Relaxed structures: Ta2O5

In Ta2O5, one O atom in 20 (site 1 of 3) was replaced by N, Cl or As. All runs used one cell of 28 atoms, in which the atoms and the lattice relaxed.

N substituting for O (site 1 of 3) in Ta2O5 (Pbam), 1 in 20, spin-polarized, relaxed in PBEsol (VASP):
28
Lattice="-5.7207 -0.0066 -3.5839 5.7207 0.0066 -3.5839 -0.0135 -11.966 0" pbc="T T T"
O 2.254 -3.181 -5.464
Ta -0.885 -10.249 -5.382
O 0.574 -9.166 -5.389
Ta 1.981 -7.679 -5.382
O 2.854 -5.986 -5.373
Ta -1.994 -4.269 -5.359
O -0.599 -2.825 -5.354
Ta 0.864 -1.709 -5.354
O -0.01 -0.013 -5.426
O -2.288 -8.792 -5.344
O -1.455 -10.611 -3.584
O 4.204 -10.555 -3.584
O -4.383 -7.363 -3.584
O 1.361 -7.391 -3.584
O -1.363 -4.651 -3.584
O 4.29 -4.571 -3.584
O 1.554 -1.37 -3.584
N -4.162 -1.299 -3.584
Ta -0.885 -10.249 -1.786
O 0.574 -9.166 -1.779
O -2.288 -8.792 -1.824
Ta 1.981 -7.679 -1.785
O 2.854 -5.986 -1.795
Ta -1.994 -4.269 -1.809
O -0.599 -2.825 -1.814
Ta 0.864 -1.709 -1.814
O 2.254 -3.181 -1.703
O -0.01 -0.013 -1.742

Cl substituting for O (site 1 of 3) in Ta2O5 (Pbam), 1 in 20, spin-polarized, relaxed in PBEsol (VASP):
28
Lattice="-5.8464 0.0037 -3.6675 5.8464 -0.0037 -3.6675 0.0081 -11.9956 0" pbc="T T T"
O 2.15 -3.184 -5.685
O -0.756 -2.827 -5.684
Ta -0.762 -10.252 -5.496
O -2.175 -8.806 -5.473
Ta 2.164 -7.784 -5.514
Ta -2.217 -4.253 -5.458
Ta 0.717 -1.789 -5.495
O -0.053 -0.056 -5.529
O 0.754 -9.239 -5.448
O -2.943 -6.008 -5.373
O -1.296 -10.555 -3.668
O 4.535 -10.501 -3.668
O -4.293 -7.575 -3.668
O 1.679 -7.47 -3.668
O 3.977 -4.498 -3.668
O -1.494 -4.409 -3.668
O 1.132 -1.759 -3.668
Cl -3.74 -0.779 -3.668
O -2.943 -6.008 -1.962
O 0.754 -9.239 -1.887
O -2.175 -8.806 -1.862
Ta -2.217 -4.253 -1.877
Ta -0.762 -10.252 -1.839
Ta 2.164 -7.784 -1.821
Ta 0.717 -1.789 -1.84
O -0.053 -0.056 -1.806
O 2.15 -3.184 -1.65
O -0.756 -2.827 -1.652

As substituting for O (site 1 of 3) in Ta2O5 (Pbam), 1 in 20, spin-polarized, relaxed in PBEsol (VASP):
28
Lattice="-5.7145 0.0315 -3.6489 5.7145 -0.0315 -3.6489 0.0619 -12.1087 0" pbc="T T T"
O -0.717 -2.851 -5.619
Ta -0.752 -10.361 -5.479
O 0.78 -9.387 -5.469
O -2.078 -8.84 -5.455
Ta 2.127 -7.848 -5.483
Ta -2.128 -4.277 -5.473
O 2.06 -3.302 -5.497
O -0.123 -0.064 -5.51
O -2.844 -6.067 -5.401
Ta 0.744 -1.747 -5.409
O -1.279 -10.615 -3.649
O 4.381 -10.636 -3.649
O -4.214 -7.599 -3.649
O 1.566 -7.59 -3.649
O 4.074 -4.656 -3.649
O -1.525 -4.471 -3.649
O 1.388 -1.455 -3.649
As -3.435 -0.869 -3.649
O -2.844 -6.067 -1.897
Ta 0.744 -1.747 -1.889
Ta -0.752 -10.361 -1.819
O 0.78 -9.387 -1.829
O -2.078 -8.84 -1.843
Ta 2.127 -7.848 -1.814
Ta -2.128 -4.277 -1.825
O 2.06 -3.302 -1.801
O -0.123 -0.064 -1.788
O -0.717 -2.851 -1.679
